Relaxed structures: C6HF5O

A uniaxial stress strained C6HF5O along [100]. Positive strain is tensile. The atoms and the rest of the lattice relaxed, so that the only stress is the imposed one.

C6HF5O (Cc), relaxed in r2SCAN+D3(BJ) (our DFT code):
{"group": "Cc", "cell": {"a": 21.136, "b": 5.649, "c": 16.253, "beta": 117.44}, "sites": [["C", "4a", 0.0264, 0.2255, 0.9817], ["C", "4a", 0.0564, 0.0197, 0.0307], ["C", "4a", 0.0594, 0.1168, 0.7865], ["C", "4a", 0.0693, 0.3864, 0.9664], ["C", "4a", 0.072, 0.4783, 0.7208], ["C", "4a", 0.1037, 0.2759, 0.7725], ["C", "4a", 0.1284, 0.026, 0.5628], ["C", "4a", 0.1411, 0.3386, 0.9984], ["C", "4a", 0.1719, 0.1314, 0.0463], ["C", "4a", 0.2769, 0.3121, 0.3128], ["C", "4a", 0.2842, 0.3041, 0.4023], ["C", "4a", 0.3046, 0.4968, 0.2837], ["C", "4a", 0.3218, 0.486, 0.4624], ["C", "4a", 0.3418, 0.3223, 0.8445], ["C", "4a", 0.3501, 0.3286, 0.9342], ["C", "4a", 0.4568, 0.139, 0.2024], ["C", "4a", 0.487, 0.3426, 0.2527], ["C", "4a", 0.4997, 0.0203, 0.686], ["F", "4a", 0.0158, 0.1342, 0.5469], ["F", "4a", 0.041, 0.4173, 0.4182], ["F", "4a", 0.0886, 0.078, 0.3369], ["F", "4a", 0.1123, 0.3641, 0.2051], ["F", "4a", 0.1559, 0.2248, 0.6099], ["F", "4a", 0.1816, 0.4939, 0.9815], ["F", "4a", 0.2412, 0.139, 0.2538], ["F", "4a", 0.2946, 0.4979, 0.6964], ["F", "4a", 0.33, 0.483, 0.5495], ["F", "4a", 0.369, 0.1446, 0.8172], ["F", "4a", 0.3851, 0.155, 0.9932], ["F", "4a", 0.3875, 0.0952, 0.1705], ["F", "4a", 0.4473, 0.4977, 0.2703], ["F", "4a", 0.4571, 0.2326, 0.4488], ["F", "4a", 0.4712, 0.2155, 0.6365], ["H", "4a", 0.1898, 0.0963, 0.8402], ["H", "4a", 0.2615, 0.1272, 0.4885], ["H", "4a", 0.2702, 0.2148, 0.089], ["O", "4a", 0.1742, 0.2457, 0.8068], ["O", "4a", 0.2411, 0.0733, 0.0741], ["O", "4a", 0.2534, 0.1225, 0.4245]]}

C6HF5O (Cc), relaxed in rVV10 (our DFT code):
{"group": "Cc", "cell": {"a": 21.218, "b": 5.58, "c": 16.38, "beta": 117.33}, "sites": [["C", "4a", 0.0262, 0.2208, 0.9832], ["C", "4a", 0.0581, 0.0145, 0.0331], ["C", "4a", 0.06, 0.1203, 0.7874], ["C", "4a", 0.0673, 0.3867, 0.9652], ["C", "4a", 0.0705, 0.4866, 0.7192], ["C", "4a", 0.1034, 0.2823, 0.7713], ["C", "4a", 0.1302, 0.0268, 0.5637], ["C", "4a", 0.1393, 0.3433, 0.9958], ["C", "4a", 0.1721, 0.1355, 0.0446], ["C", "4a", 0.2776, 0.3126, 0.3122], ["C", "4a", 0.2839, 0.3006, 0.401], ["C", "4a", 0.3062, 0.4983, 0.7848], ["C", "4a", 0.3213, 0.4838, 0.4622], ["C", "4a", 0.3435, 0.3168, 0.8469], ["C", "4a", 0.3508, 0.3268, 0.9359], ["C", "4a", 0.4562, 0.1353, 0.2041], ["C", "4a", 0.4876, 0.3406, 0.2551], ["C", "4a", 0.4981, 0.0273, 0.6858], ["F", "4a", 0.0188, 0.1453, 0.552], ["F", "4a", 0.0367, 0.4151, 0.4153], ["F", "4a", 0.0905, 0.0781, 0.339], ["F", "4a", 0.1103, 0.3511, 0.2015], ["F", "4a", 0.1599, 0.2278, 0.6123], ["F", "4a", 0.1783, 0.4958, 0.4757], ["F", "4a", 0.2416, 0.137, 0.2514], ["F", "4a", 0.2969, 0.4887, 0.6973], ["F", "4a", 0.3282, 0.4781, 0.5493], ["F", "4a", 0.3719, 0.1334, 0.8212], ["F", "4a", 0.386, 0.1506, 0.9966], ["F", "4a", 0.3862, 0.0924, 0.1733], ["F", "4a", 0.4485, 0.4998, 0.7748], ["F", "4a", 0.4561, 0.241, 0.4516], ["F", "4a", 0.4683, 0.226, 0.6353], ["H", "4a", 0.191, 0.1021, 0.8385], ["H", "4a", 0.2599, 0.1127, 0.4857], ["H", "4a", 0.2707, 0.2257, 0.0862], ["O", "4a", 0.1741, 0.2535, 0.8039], ["O", "4a", 0.2418, 0.0797, 0.0709], ["O", "4a", 0.252, 0.1138, 0.4215]]}

C6HF5O (Cc), relaxed in r2SCAN+D3(BJ)-ATM (our DFT code):
{"group": "Cc", "cell": {"a": 21.195, "b": 5.666, "c": 16.309, "beta": 117.57}, "sites": [["C", "4a", 0.0267, 0.2248, 0.982], ["C", "4a", 0.0567, 0.0196, 0.0309], ["C", "4a", 0.0593, 0.117, 0.7864], ["C", "4a", 0.0694, 0.3851, 0.9665], ["C", "4a", 0.072, 0.4774, 0.721], ["C", "4a", 0.1036, 0.2752, 0.7723], ["C", "4a", 0.1285, 0.0263, 0.5627], ["C", "4a", 0.141, 0.3372, 0.9984], ["C", "4a", 0.1718, 0.1306, 0.0461], ["C", "4a", 0.277, 0.3123, 0.313], ["C", "4a", 0.2841, 0.3047, 0.4021], ["C", "4a", 0.3047, 0.4962, 0.2841], ["C", "4a", 0.3215, 0.4863, 0.4621], ["C", "4a", 0.3417, 0.3232, 0.8447], ["C", "4a", 0.3499, 0.3291, 0.9341], ["C", "4a", 0.457, 0.1388, 0.2025], ["C", "4a", 0.4871, 0.342, 0.2527], ["C", "4a", 0.4999, 0.0198, 0.6863], ["F", "4a", 0.0163, 0.1338, 0.5471], ["F", "4a", 0.0411, 0.4189, 0.4186], ["F", "4a", 0.0884, 0.0776, 0.3366], ["F", "4a", 0.1123, 0.3657, 0.2053], ["F", "4a", 0.156, 0.2247, 0.6096], ["F", "4a", 0.1814, 0.4918, 0.9814], ["F", "4a", 0.2413, 0.1396, 0.254], ["F", "4a", 0.295, 0.499, 0.6971], ["F", "4a", 0.3295, 0.4837, 0.5488], ["F", "4a", 0.369, 0.1463, 0.8177], ["F", "4a", 0.3848, 0.1559, 0.9931], ["F", "4a", 0.3878, 0.0948, 0.1707], ["F", "4a", 0.4474, 0.4963, 0.2702], ["F", "4a", 0.4575, 0.2331, 0.4495], ["F", "4a", 0.4714, 0.2146, 0.637], ["H", "4a", 0.1895, 0.0954, 0.8397], ["H", "4a", 0.2613, 0.1289, 0.4879], ["H", "4a", 0.2699, 0.2138, 0.0883], ["O", "4a", 0.1739, 0.2444, 0.8065], ["O", "4a", 0.2409, 0.0726, 0.0737], ["O", "4a", 0.2532, 0.1237, 0.4242]]}

C6HF5O (Cc), relaxed in HSE06+D3(BJ) (our DFT code):
{"group": "Cc", "cell": {"a": 21.42, "b": 5.85, "c": 16.653, "beta": 117.68}, "sites": [["C", "4a", 0.0301, 0.2337, 0.9858], ["C", "4a", 0.0593, 0.0323, 0.0315], ["C", "4a", 0.0598, 0.1092, 0.7865], ["C", "4a", 0.0703, 0.4591, 0.7216], ["C", "4a", 0.0719, 0.3867, 0.9692], ["C", "4a", 0.1024, 0.2634, 0.7711], ["C", "4a", 0.1296, 0.0164, 0.5595], ["C", "4a", 0.1421, 0.3362, 0.9973], ["C", "4a", 0.1721, 0.1341, 0.0423], ["C", "4a", 0.2752, 0.3106, 0.3116], ["C", "4a", 0.2825, 0.2951, 0.3987], ["C", "4a", 0.3033, 0.4913, 0.2857], ["C", "4a", 0.3201, 0.4661, 0.4597], ["C", "4a", 0.3402, 0.3384, 0.8472], ["C", "4a", 0.3484, 0.352, 0.9345], ["C", "4a", 0.458, 0.1555, 0.2072], ["C", "4a", 0.4886, 0.352, 0.2556], ["C", "4a", 0.4991, 0.0006, 0.19], ["F", "4a", 0.0198, 0.1134, 0.5486], ["F", "4a", 0.0445, 0.4217, 0.4246], ["F", "4a", 0.0891, 0.0792, 0.334], ["F", "4a", 0.1086, 0.3893, 0.2046], ["F", "4a", 0.1564, 0.2097, 0.6031], ["F", "4a", 0.1815, 0.4831, 0.9798], ["F", "4a", 0.2399, 0.149, 0.2519], ["F", "4a", 0.2939, 0.4976, 0.7013], ["F", "4a", 0.3283, 0.4556, 0.544], ["F", "4a", 0.367, 0.1642, 0.823], ["F", "4a", 0.383, 0.1897, 0.9941], ["F", "4a", 0.3899, 0.1148, 0.178], ["F", "4a", 0.4505, 0.4986, 0.7736], ["F", "4a", 0.4628, 0.2207, 0.458], ["F", "4a", 0.4703, 0.1873, 0.643], ["H", "4a", 0.1883, 0.0927, 0.8351], ["H", "4a", 0.2598, 0.118, 0.4806], ["H", "4a", 0.2697, 0.2083, 0.0857], ["O", "4a", 0.1714, 0.2347, 0.8017], ["O", "4a", 0.2396, 0.0754, 0.0666], ["O", "4a", 0.2525, 0.1168, 0.4187]]}

C6HF5O (Cc), relaxed in LDA (CP2K):
{"group": "Cc", "cell": {"a": 20.648, "b": 5.399, "c": 15.847, "beta": 116.62}, "sites": [["C", "4a", 0.0022, 0.4601, 0.8168], ["C", "4a", 0.0122, 0.1625, 0.2454], ["C", "4a", 0.0444, 0.3712, 0.2979], ["C", "4a", 0.1503, 0.1604, 0.5637], ["C", "4a", 0.157, 0.1712, 0.6545], ["C", "4a", 0.1798, 0.0349, 0.0362], ["C", "4a", 0.194, 0.0158, 0.2172], ["C", "4a", 0.2175, 0.2226, 0.0985], ["C", "4a", 0.2231, 0.2095, 0.189], ["C", "4a", 0.3274, 0.3726, 0.4548], ["C", "4a", 0.3595, 0.1594, 0.5048], ["C", "4a", 0.3706, 0.4613, 0.9361], ["C", "4a", 0.3946, 0.2048, 0.728], ["C", "4a", 0.4286, 0.0023, 0.2821], ["C", "4a", 0.4327, 0.1152, 0.5372], ["C", "4a", 0.4386, 0.3735, 0.7118], ["C", "4a", 0.4439, 0.496, 0.4682], ["C", "4a", 0.4753, 0.2847, 0.5195], ["F", "4a", 0.0327, 0.2597, 0.8688], ["F", "4a", 0.0459, 0.2553, 0.0526], ["F", "4a", 0.0514, 0.0023, 0.7253], ["F", "4a", 0.1152, 0.412, 0.3292], ["F", "4a", 0.1158, 0.3411, 0.5027], ["F", "4a", 0.1284, 0.3588, 0.6807], ["F", "4a", 0.1727, 0.041, 0.9479], ["F", "4a", 0.2027, 0.0083, 0.3062], ["F", "4a", 0.2586, 0.3887, 0.2504], ["F", "4a", 0.3196, 0.0045, 0.0241], ["F", "4a", 0.3415, 0.2569, 0.8867], ["F", "4a", 0.3887, 0.1697, 0.3001], ["F", "4a", 0.4077, 0.4263, 0.159], ["F", "4a", 0.4627, 0.0865, 0.0878], ["F", "4a", 0.4843, 0.3417, 0.9498], ["H", "4a", 0.2242, 0.2913, 0.3951], ["H", "4a", 0.2425, 0.4304, 0.0108], ["H", "4a", 0.3036, 0.3835, 0.6556], ["O", "4a", 0.2501, 0.4128, 0.0782], ["O", "4a", 0.2567, 0.4305, 0.4284], ["O", "4a", 0.3234, 0.2292, 0.6942]]}

C6HF5O (Cc), -1% uniaxial strain along [100], relaxed in r2SCAN+D3(BJ) (our DFT code):
{"group": "Cc", "cell": {"a": 20.939, "b": 5.662, "c": 16.203, "beta": 116.55}, "sites": [["C", "4a", 0.0257, 0.2271, 0.9821], ["C", "4a", 0.0562, 0.023, 0.0311], ["C", "4a", 0.0598, 0.1146, 0.787], ["C", "4a", 0.0683, 0.3896, 0.9661], ["C", "4a", 0.0724, 0.476, 0.7212], ["C", "4a", 0.1043, 0.2748, 0.7727], ["C", "4a", 0.1285, 0.0198, 0.5625], ["C", "4a", 0.1405, 0.3448, 0.9975], ["C", "4a", 0.1718, 0.1391, 0.0453], ["C", "4a", 0.2772, 0.3141, 0.3124], ["C", "4a", 0.2844, 0.3024, 0.4018], ["C", "4a", 0.3048, 0.4992, 0.7835], ["C", "4a", 0.3217, 0.4827, 0.4622], ["C", "4a", 0.3418, 0.3201, 0.8447], ["C", "4a", 0.35, 0.33, 0.9344], ["C", "4a", 0.4568, 0.1445, 0.2033], ["C", "4a", 0.4872, 0.347, 0.2536], ["C", "4a", 0.4998, 0.0159, 0.6867], ["F", "4a", 0.0158, 0.132, 0.5482], ["F", "4a", 0.0395, 0.4156, 0.4179], ["F", "4a", 0.0893, 0.0789, 0.3374], ["F", "4a", 0.1128, 0.3657, 0.205], ["F", "4a", 0.1565, 0.2172, 0.6096], ["F", "4a", 0.1807, 0.4986, 0.48], ["F", "4a", 0.2417, 0.1427, 0.2531], ["F", "4a", 0.2948, 0.4899, 0.6963], ["F", "4a", 0.3297, 0.4762, 0.5493], ["F", "4a", 0.3689, 0.1406, 0.8178], ["F", "4a", 0.3847, 0.1583, 0.9938], ["F", "4a", 0.3871, 0.1032, 0.1716], ["F", "4a", 0.4474, 0.4969, 0.7713], ["F", "4a", 0.456, 0.2339, 0.4498], ["F", "4a", 0.4711, 0.2099, 0.6373], ["H", "4a", 0.1908, 0.0979, 0.8401], ["H", "4a", 0.2621, 0.1201, 0.488], ["H", "4a", 0.2701, 0.2262, 0.0866], ["O", "4a", 0.175, 0.2467, 0.8068], ["O", "4a", 0.2414, 0.084, 0.0726], ["O", "4a", 0.2537, 0.119, 0.4239]]}

C6HF5O (Cc), -1% uniaxial strain along [100], relaxed in rVV10 (our DFT code):
{"group": "Cc", "cell": {"a": 21.02, "b": 5.606, "c": 16.315, "beta": 116.49}, "sites": [["C", "4a", 0.0255, 0.2228, 0.9835], ["C", "4a", 0.0576, 0.0179, 0.0332], ["C", "4a", 0.0604, 0.1176, 0.7878], ["C", "4a", 0.0666, 0.3894, 0.9652], ["C", "4a", 0.0709, 0.4833, 0.7196], ["C", "4a", 0.1039, 0.2803, 0.7714], ["C", "4a", 0.1301, 0.0214, 0.5631], ["C", "4a", 0.139, 0.3482, 0.9953], ["C", "4a", 0.172, 0.1418, 0.0439], ["C", "4a", 0.2779, 0.3149, 0.3117], ["C", "4a", 0.2841, 0.2992, 0.4006], ["C", "4a", 0.3062, 0.4942, 0.7845], ["C", "4a", 0.3213, 0.4804, 0.4621], ["C", "4a", 0.3433, 0.3149, 0.8469], ["C", "4a", 0.3506, 0.3286, 0.936], ["C", "4a", 0.4562, 0.1412, 0.2052], ["C", "4a", 0.4877, 0.3452, 0.2559], ["C", "4a", 0.4982, 0.0222, 0.6867], ["F", "4a", 0.0183, 0.1423, 0.5526], ["F", "4a", 0.0359, 0.4138, 0.4155], ["F", "4a", 0.0911, 0.0794, 0.3392], ["F", "4a", 0.1108, 0.3542, 0.2015], ["F", "4a", 0.16, 0.2211, 0.6115], ["F", "4a", 0.1781, 0.4904, 0.4748], ["F", "4a", 0.242, 0.1415, 0.2506], ["F", "4a", 0.2967, 0.4807, 0.6969], ["F", "4a", 0.3282, 0.471, 0.5494], ["F", "4a", 0.3715, 0.1297, 0.8215], ["F", "4a", 0.3856, 0.1547, 0.9971], ["F", "4a", 0.3858, 0.1005, 0.1747], ["F", "4a", 0.4485, 0.4947, 0.7759], ["F", "4a", 0.4551, 0.2411, 0.4524], ["F", "4a", 0.4682, 0.2197, 0.6365], ["H", "4a", 0.1918, 0.1027, 0.8381], ["H", "4a", 0.2606, 0.1063, 0.4854], ["H", "4a", 0.2708, 0.2344, 0.0845], ["O", "4a", 0.175, 0.2533, 0.8036], ["O", "4a", 0.2422, 0.0883, 0.0697], ["O", "4a", 0.2525, 0.1108, 0.4209]]}

C6HF5O (Cc), -1% uniaxial strain along [100], relaxed in r2SCAN+D3(BJ)-ATM (our DFT code):
{"group": "Cc", "cell": {"a": 20.992, "b": 5.691, "c": 16.238, "beta": 116.66}, "sites": [["C", "4a", 0.026, 0.2279, 0.9825], ["C", "4a", 0.0563, 0.024, 0.0309], ["C", "4a", 0.0598, 0.1139, 0.7869], ["C", "4a", 0.0687, 0.389, 0.9665], ["C", "4a", 0.0724, 0.4738, 0.7214], ["C", "4a", 0.1042, 0.273, 0.7725], ["C", "4a", 0.1283, 0.0198, 0.562], ["C", "4a", 0.1406, 0.3432, 0.9976], ["C", "4a", 0.1717, 0.138, 0.045], ["C", "4a", 0.2771, 0.3146, 0.3123], ["C", "4a", 0.2843, 0.3024, 0.4015], ["C", "4a", 0.3047, 0.4994, 0.7837], ["C", "4a", 0.3215, 0.4815, 0.4621], ["C", "4a", 0.3416, 0.3214, 0.8449], ["C", "4a", 0.3498, 0.3318, 0.9345], ["C", "4a", 0.4571, 0.1453, 0.2039], ["C", "4a", 0.4874, 0.3471, 0.2538], ["C", "4a", 0.4999, 0.0143, 0.6874], ["F", "4a", 0.0159, 0.1299, 0.5478], ["F", "4a", 0.0402, 0.4164, 0.4188], ["F", "4a", 0.0891, 0.0793, 0.3368], ["F", "4a", 0.1127, 0.3688, 0.2052], ["F", "4a", 0.1561, 0.217, 0.6085], ["F", "4a", 0.1809, 0.4984, 0.98], ["F", "4a", 0.2416, 0.1443, 0.2528], ["F", "4a", 0.2948, 0.4901, 0.6966], ["F", "4a", 0.3295, 0.4746, 0.549], ["F", "4a", 0.3686, 0.1424, 0.8183], ["F", "4a", 0.3844, 0.1611, 0.9939], ["F", "4a", 0.3875, 0.1036, 0.1726], ["F", "4a", 0.4476, 0.4979, 0.7716], ["F", "4a", 0.4566, 0.2321, 0.4506], ["F", "4a", 0.4713, 0.2079, 0.6384], ["H", "4a", 0.1905, 0.0963, 0.8393], ["H", "4a", 0.2619, 0.1206, 0.4872], ["H", "4a", 0.2699, 0.2236, 0.0866], ["O", "4a", 0.1747, 0.2443, 0.8061], ["O", "4a", 0.2412, 0.0824, 0.072], ["O", "4a", 0.2536, 0.1196, 0.4233]]}

C6HF5O (Cc), -1% uniaxial strain along [100], relaxed in HSE06+D3(BJ) (our DFT code):
{"group": "Cc", "cell": {"a": 21.309, "b": 5.844, "c": 16.629, "beta": 117.03}, "sites": [["C", "4a", 0.0292, 0.2326, 0.9856], ["C", "4a", 0.0587, 0.0318, 0.0313], ["C", "4a", 0.0601, 0.1077, 0.7866], ["C", "4a", 0.071, 0.4579, 0.7218], ["C", "4a", 0.071, 0.3869, 0.9687], ["C", "4a", 0.1029, 0.2622, 0.7711], ["C", "4a", 0.1292, 0.0151, 0.5592], ["C", "4a", 0.1413, 0.3381, 0.9966], ["C", "4a", 0.1716, 0.1366, 0.0417], ["C", "4a", 0.2759, 0.3151, 0.3117], ["C", "4a", 0.2827, 0.2974, 0.3985], ["C", "4a", 0.3041, 0.4975, 0.2863], ["C", "4a", 0.3197, 0.4678, 0.4597], ["C", "4a", 0.3407, 0.333, 0.848], ["C", "4a", 0.3483, 0.3488, 0.935], ["C", "4a", 0.4583, 0.1573, 0.2077], ["C", "4a", 0.4888, 0.3538, 0.256], ["C", "4a", 0.4998, 0.0021, 0.1904], ["F", "4a", 0.0192, 0.1151, 0.5487], ["F", "4a", 0.0433, 0.4221, 0.4241], ["F", "4a", 0.0892, 0.0807, 0.334], ["F", "4a", 0.1096, 0.3903, 0.2046], ["F", "4a", 0.1561, 0.2081, 0.6028], ["F", "4a", 0.1807, 0.4861, 0.9789], ["F", "4a", 0.2409, 0.1542, 0.2518], ["F", "4a", 0.2951, 0.4891, 0.7022], ["F", "4a", 0.3274, 0.4551, 0.5437], ["F", "4a", 0.3676, 0.1574, 0.8243], ["F", "4a", 0.3825, 0.1873, 0.9948], ["F", "4a", 0.3902, 0.1171, 0.1787], ["F", "4a", 0.4505, 0.4964, 0.7741], ["F", "4a", 0.4617, 0.2237, 0.4578], ["F", "4a", 0.4711, 0.186, 0.6437], ["H", "4a", 0.1887, 0.0913, 0.8346], ["H", "4a", 0.2598, 0.1169, 0.4801], ["H", "4a", 0.2691, 0.2136, 0.0843], ["O", "4a", 0.172, 0.2335, 0.8014], ["O", "4a", 0.2394, 0.0795, 0.0659], ["O", "4a", 0.2526, 0.1177, 0.4181]]}

C6HF5O (Cc), -2% uniaxial strain along [100], relaxed in r2SCAN+D3(BJ) (our DFT code):
{"group": "Cc", "cell": {"a": 20.728, "b": 5.699, "c": 16.131, "beta": 115.68}, "sites": [["C", "4a", 0.0248, 0.2316, 0.9826], ["C", "4a", 0.0556, 0.029, 0.0312], ["C", "4a", 0.0606, 0.1103, 0.7876], ["C", "4a", 0.0675, 0.3946, 0.9661], ["C", "4a", 0.0727, 0.4707, 0.7216], ["C", "4a", 0.1049, 0.2713, 0.7728], ["C", "4a", 0.1282, 0.012, 0.5616], ["C", "4a", 0.1399, 0.3517, 0.9966], ["C", "4a", 0.1716, 0.1475, 0.044], ["C", "4a", 0.2775, 0.3171, 0.3116], ["C", "4a", 0.2847, 0.3008, 0.4012], ["C", "4a", 0.305, 0.4945, 0.7833], ["C", "4a", 0.3216, 0.4785, 0.4621], ["C", "4a", 0.3417, 0.3182, 0.845], ["C", "4a", 0.3499, 0.3326, 0.9347], ["C", "4a", 0.4568, 0.1528, 0.205], ["C", "4a", 0.4876, 0.3536, 0.2549], ["C", "4a", 0.4997, 0.0085, 0.688], ["F", "4a", 0.0152, 0.126, 0.5489], ["F", "4a", 0.0384, 0.4122, 0.4183], ["F", "4a", 0.0903, 0.0815, 0.3377], ["F", "4a", 0.113, 0.3707, 0.2049], ["F", "4a", 0.1565, 0.208, 0.6083], ["F", "4a", 0.1802, 0.4917, 0.4785], ["F", "4a", 0.2421, 0.1485, 0.2517], ["F", "4a", 0.2948, 0.4806, 0.6959], ["F", "4a", 0.3297, 0.4676, 0.5493], ["F", "4a", 0.3686, 0.1369, 0.8184], ["F", "4a", 0.3843, 0.1636, 0.9948], ["F", "4a", 0.3867, 0.1141, 0.1741], ["F", "4a", 0.4478, 0.4898, 0.7731], ["F", "4a", 0.4549, 0.2313, 0.451], ["F", "4a", 0.4707, 0.2009, 0.639], ["H", "4a", 0.192, 0.0979, 0.8395], ["H", "4a", 0.2628, 0.1128, 0.4871], ["H", "4a", 0.2702, 0.2362, 0.0848], ["O", "4a", 0.1759, 0.2454, 0.8062], ["O", "4a", 0.2416, 0.0944, 0.0705], ["O", "4a", 0.2542, 0.1157, 0.4228]]}

C6HF5O (Cc), -2% uniaxial strain along [100], relaxed in rVV10 (our DFT code):
{"group": "Cc", "cell": {"a": 20.808, "b": 5.644, "c": 16.239, "beta": 115.62}, "sites": [["C", "4a", 0.0245, 0.2283, 0.9837], ["C", "4a", 0.0568, 0.0251, 0.033], ["C", "4a", 0.0612, 0.1129, 0.7883], ["C", "4a", 0.0657, 0.3953, 0.9651], ["C", "4a", 0.0713, 0.4777, 0.7201], ["C", "4a", 0.1047, 0.2766, 0.7715], ["C", "4a", 0.1296, 0.0126, 0.5622], ["C", "4a", 0.1384, 0.3558, 0.9944], ["C", "4a", 0.1717, 0.1511, 0.0426], ["C", "4a", 0.2783, 0.3175, 0.3111], ["C", "4a", 0.2845, 0.2975, 0.4001], ["C", "4a", 0.3064, 0.4901, 0.7843], ["C", "4a", 0.3213, 0.4761, 0.4621], ["C", "4a", 0.3433, 0.3136, 0.8472], ["C", "4a", 0.3505, 0.3314, 0.9364], ["C", "4a", 0.4562, 0.1502, 0.2067], ["C", "4a", 0.4881, 0.3524, 0.257], ["C", "4a", 0.4983, 0.0141, 0.6879], ["F", "4a", 0.0173, 0.1351, 0.5529], ["F", "4a", 0.0347, 0.4095, 0.4158], ["F", "4a", 0.0923, 0.0821, 0.3394], ["F", "4a", 0.1112, 0.3593, 0.2015], ["F", "4a", 0.1596, 0.2109, 0.6101], ["F", "4a", 0.1776, 0.4827, 0.4736], ["F", "4a", 0.2426, 0.147, 0.2495], ["F", "4a", 0.2967, 0.472, 0.6966], ["F", "4a", 0.3282, 0.4627, 0.5495], ["F", "4a", 0.3712, 0.1267, 0.8221], ["F", "4a", 0.385, 0.1601, 0.9981], ["F", "4a", 0.3855, 0.1123, 0.1769], ["F", "4a", 0.449, 0.4867, 0.7774], ["F", "4a", 0.4537, 0.2375, 0.4532], ["F", "4a", 0.4679, 0.21, 0.6381], ["H", "4a", 0.1932, 0.1029, 0.8378], ["H", "4a", 0.2614, 0.0997, 0.4848], ["H", "4a", 0.2707, 0.2455, 0.0823], ["O", "4a", 0.1761, 0.2521, 0.8033], ["O", "4a", 0.2422, 0.0996, 0.0679], ["O", "4a", 0.2532, 0.1076, 0.4202]]}

C6HF5O (Cc), -2% uniaxial strain along [100], relaxed in r2SCAN+D3(BJ)-ATM (our DFT code):
{"group": "Cc", "cell": {"a": 20.781, "b": 5.722, "c": 16.173, "beta": 115.72}, "sites": [["C", "4a", 0.0252, 0.2321, 0.9828], ["C", "4a", 0.0558, 0.0298, 0.031], ["C", "4a", 0.0605, 0.1097, 0.7875], ["C", "4a", 0.0678, 0.3941, 0.9664], ["C", "4a", 0.0726, 0.4688, 0.7217], ["C", "4a", 0.1048, 0.27, 0.7727], ["C", "4a", 0.1282, 0.0116, 0.5612], ["C", "4a", 0.1401, 0.3508, 0.9967], ["C", "4a", 0.1716, 0.1472, 0.0438], ["C", "4a", 0.2774, 0.3171, 0.3116], ["C", "4a", 0.2846, 0.3004, 0.401], ["C", "4a", 0.3048, 0.4951, 0.7835], ["C", "4a", 0.3215, 0.4772, 0.4619], ["C", "4a", 0.3415, 0.3197, 0.8452], ["C", "4a", 0.3496, 0.3345, 0.9348], ["C", "4a", 0.457, 0.1541, 0.2053], ["C", "4a", 0.4878, 0.3541, 0.2551], ["C", "4a", 0.4998, 0.0066, 0.6883], ["F", "4a", 0.0155, 0.1245, 0.5486], ["F", "4a", 0.0389, 0.413, 0.4189], ["F", "4a", 0.0902, 0.0816, 0.3374], ["F", "4a", 0.1128, 0.3732, 0.205], ["F", "4a", 0.1563, 0.2072, 0.6075], ["F", "4a", 0.1803, 0.4935, 0.4785], ["F", "4a", 0.2421, 0.1495, 0.2517], ["F", "4a", 0.2947, 0.4811, 0.6963], ["F", "4a", 0.3295, 0.466, 0.5489], ["F", "4a", 0.3683, 0.1388, 0.8189], ["F", "4a", 0.3839, 0.1663, 0.9948], ["F", "4a", 0.3871, 0.1155, 0.1746], ["F", "4a", 0.4481, 0.49, 0.7733], ["F", "4a", 0.4555, 0.2303, 0.4517], ["F", "4a", 0.4708, 0.1985, 0.6396], ["H", "4a", 0.1916, 0.0972, 0.839], ["H", "4a", 0.2627, 0.1129, 0.4865], ["H", "4a", 0.2699, 0.2353, 0.0845], ["O", "4a", 0.1756, 0.244, 0.8058], ["O", "4a", 0.2414, 0.0941, 0.0701], ["O", "4a", 0.2542, 0.1157, 0.4225]]}

C6HF5O (Cc), -2% uniaxial strain along [100], relaxed in LDA (CP2K):
{"group": "Cc", "cell": {"a": 20.241, "b": 5.446, "c": 15.746, "beta": 114.81}, "sites": [["C", "4a", 0.0024, 0.4726, 0.8145], ["C", "4a", 0.0118, 0.1511, 0.243], ["C", "4a", 0.0447, 0.3566, 0.2949], ["C", "4a", 0.1505, 0.1566, 0.5626], ["C", "4a", 0.1567, 0.1767, 0.6532], ["C", "4a", 0.1801, 0.0424, 0.0365], ["C", "4a", 0.1934, 0.0044, 0.2171], ["C", "4a", 0.217, 0.2251, 0.0998], ["C", "4a", 0.2223, 0.2026, 0.1902], ["C", "4a", 0.3275, 0.3536, 0.4572], ["C", "4a", 0.3606, 0.1441, 0.5068], ["C", "4a", 0.3704, 0.4777, 0.9372], ["C", "4a", 0.3936, 0.2096, 0.7279], ["C", "4a", 0.4282, 0.0056, 0.7813], ["C", "4a", 0.4346, 0.1055, 0.5374], ["C", "4a", 0.4375, 0.3802, 0.7107], ["C", "4a", 0.4443, 0.4851, 0.4675], ["C", "4a", 0.4767, 0.2773, 0.5184], ["F", "4a", 0.0335, 0.2751, 0.8659], ["F", "4a", 0.048, 0.2575, 0.0499], ["F", "4a", 0.0509, 0.0156, 0.722], ["F", "4a", 0.1163, 0.392, 0.325], ["F", "4a", 0.1166, 0.3317, 0.5003], ["F", "4a", 0.1283, 0.3686, 0.6782], ["F", "4a", 0.1736, 0.0573, 0.9483], ["F", "4a", 0.2024, 0.0137, 0.8061], ["F", "4a", 0.2575, 0.3759, 0.2528], ["F", "4a", 0.3211, 0.0213, 0.0277], ["F", "4a", 0.3403, 0.2767, 0.8882], ["F", "4a", 0.3883, 0.1626, 0.3004], ["F", "4a", 0.406, 0.4232, 0.1582], ["F", "4a", 0.4656, 0.0923, 0.0877], ["F", "4a", 0.4844, 0.3514, 0.9474], ["H", "4a", 0.2244, 0.2632, 0.403], ["H", "4a", 0.2412, 0.4444, 0.0131], ["H", "4a", 0.3019, 0.3823, 0.6571], ["O", "4a", 0.2493, 0.419, 0.0804], ["O", "4a", 0.256, 0.4057, 0.4323], ["O", "4a", 0.3218, 0.2296, 0.6952]]}
